Relaxed structures: MoRuNi

Films of MoRuNi with (001) faces were cut to different thicknesses. Each has the bulk's composition, and bare surfaces. Indices refer to the conventional cell of the ordered crystal (C2/m). The in-plane lattice was held at the bulk's, and all atoms relaxed.

MoRuNi (C2/m), relaxed in PBEsol (VASP):
{"group": "C2/m", "cell": {"a": 9.614, "b": 2.723, "c": 6.186, "beta": 104.14}, "sites": [["Mo", "4i", 0.1936, 0, 0.1463], ["Ni", "4i", 0.1418, 0, 0.5314], ["Ru", "4i", 0.0275, 0.5, 0.7944]]}

The (001) surface of MoRuNi (C2/m), 6.0 Å film, relaxed in r2SCAN (VASP):
6
Lattice="5.0001 -0.0198 0 -0.7532 2.6591 0 0 0 17.2433" pbc="T T F"
Mo 1.759 0.498 6.543
Ru 3.994 1.131 6.852
Ni 2.239 2.071 8.538
Ni 0.554 0.157 8.705
Ru 3.799 1.076 10.391
Mo 1.034 1.729 10.7

The (001) surface of MoRuNi (C2/m), 6.0 Å film, relaxed in PBEsol (VASP):
6
Lattice="4.9959 0 0 -0.7422 2.6201 0 0 0 17.2433" pbc="T T F"
Mo 1.705 0.483 6.534
Ru 4.029 1.141 6.904
Ni 2.235 2.048 8.515
Ni 0.565 0.16 8.728
Ru 3.766 1.067 10.339
Mo 1.094 1.725 10.709

The (001) surface of MoRuNi (C2/m), 12.0 Å film, relaxed in r2SCAN (VASP):
12
Lattice="5.0001 -0.0198 0 -0.7532 2.6591 0 0 0 23.2418" pbc="T T F"
Mo 1.687 0.478 6.532
Ru 4.025 1.14 6.898
Ni 2.226 2.067 8.455
Ni 0.564 0.16 8.761
Ru 3.725 1.055 10.358
Mo 1.212 1.779 10.762
Mo 0.128 0.036 12.479
Ru 2.615 0.741 12.884
Ni 0.775 1.656 14.481
Ni 3.36 2.388 14.787
Ru 2.315 0.656 16.344
Mo -0.348 1.338 16.71

The (001) surface of MoRuNi (C2/m), 12.0 Å film, relaxed in PBEsol (VASP):
12
Lattice="4.9959 0 0 -0.7422 2.6201 0 0 0 23.2418" pbc="T T F"
Mo 1.667 0.472 6.547
Ru 4.034 1.143 6.904
Ni 2.239 2.049 8.463
Ni 0.549 0.156 8.77
Ru 3.721 1.054 10.378
Mo 1.215 1.759 10.754
Mo 0.131 0.037 12.488
Ru 2.621 0.742 12.864
Ni 0.796 1.641 14.472
Ni 3.36 2.367 14.779
Ru 2.307 0.654 16.338
Mo -0.322 1.324 16.695

The (001) surface of MoRuNi (C2/m), 18.0 Å film, relaxed in r2SCAN (VASP):
18
Lattice="5.0001 -0.0198 0 -0.7532 2.6591 0 0 0 29.2403" pbc="T T F"
Mo 1.696 0.48 6.524
Ru 4.029 1.141 6.883
Ni 2.231 2.068 8.445
Ni 0.565 0.16 8.748
Ru 3.736 1.058 10.352
Mo 1.222 1.782 10.749
Mo 0.131 0.037 12.477
Ru 2.633 0.746 12.867
Ni 0.788 1.66 14.424
Ni 3.345 2.384 14.816
Ru 2.253 0.638 16.373
Mo -0.245 1.367 16.763
Mo 2.911 2.261 18.491
Ru 1.15 0.326 18.888
Ni 4.322 1.224 20.492
Ni 1.902 1.975 20.795
Ru 0.857 0.243 22.357
Mo 3.19 0.904 22.716

The (001) surface of MoRuNi (C2/m), 18.0 Å film, relaxed in PBEsol (VASP):
18
Lattice="4.9959 0 0 -0.7422 2.6201 0 0 0 29.2403" pbc="T T F"
Mo 1.672 0.474 6.549
Ru 4.04 1.144 6.899
Ni 2.242 2.05 8.46
Ni 0.548 0.155 8.768
Ru 3.732 1.057 10.383
Mo 1.225 1.762 10.748
Mo 0.131 0.037 12.494
Ru 2.63 0.745 12.857
Ni 0.807 1.644 14.431
Ni 3.338 2.361 14.809
Ru 2.258 0.64 16.384
Mo -0.239 1.348 16.747
Mo 2.921 2.243 18.492
Ru 1.156 0.327 18.857
Ni 4.34 1.229 20.472
Ni 1.903 1.954 20.78
Ru 0.848 0.24 22.341
Mo 3.215 0.911 22.692
